Tetragonal Ni2TlAl from first principles

Ni2TlAl was modelled from Ni2GaAl (P4/mmm; itself made from NiAl by substitution) by replacing Ga by Tl.

We optimised the atoms and lattice with plane-wave PBE in VASP, keeping the symmetry. For comparison we relaxed it with the machine-learned potential MACE-MPA-0.

Computing times, on virtual CPUs of a shared server
Method | k-points | One run
PBE (VASP) | 10×10×14 | 72 s on 1 CPU
r2SCAN (VASP) | 10×10×14 | 5.5 min on 2 CPUs
MACE-MPA-0 | n/a | under 1 s on 1 CPU
One run is the wall time to compute the 4-atom cell from scratch, at fixed geometry with those k-points, plus any analysis of its bands, orbitals and charges, which differs between methods.

A machine-learned potential finds that this structure, once disturbed, distorts and gains at least 25 meV per atom. The density of states is a broadened average over interpolated bands, and can be 20% or more from the value at the Fermi level itself. The properties listed below are for a state with no moment on Ni. The Fermi velocity is from interpolated bands, which at times puts it 10 to 20% too low.

Property | PBE | MACE-MPA-0
Formation energy (eV/atom) | −0.012 | −0.012
Volume per atom (Å³) | 14.59 | 14.50
Bulk modulus (GPa) | n/a | 127
Density of states at E_F (states/eV per atom) | 0.48 | n/a
Highest phonon at Γ (cm⁻¹) | 230 | 234
Mean Fermi velocity (10⁵ m/s) | 6.5 | n/a

It has no band gap in PBE, and the states at the Fermi level are mainly Ni d.

At 0 K, PBE finds a vibration that is very soft or unstable.

The crystal is tetragonal (P4/mmm). Its primitive cell in POSCAR format:
Ni2TlAl
1.0
0 -3.0324 3.0324
0 3.0324 3.0324
-3.1732 0 0
Al Ni Tl
1 2 1
Direct
0 0 0.5
0 0.5 0
0.5 0 0
0.5 0.5 0.5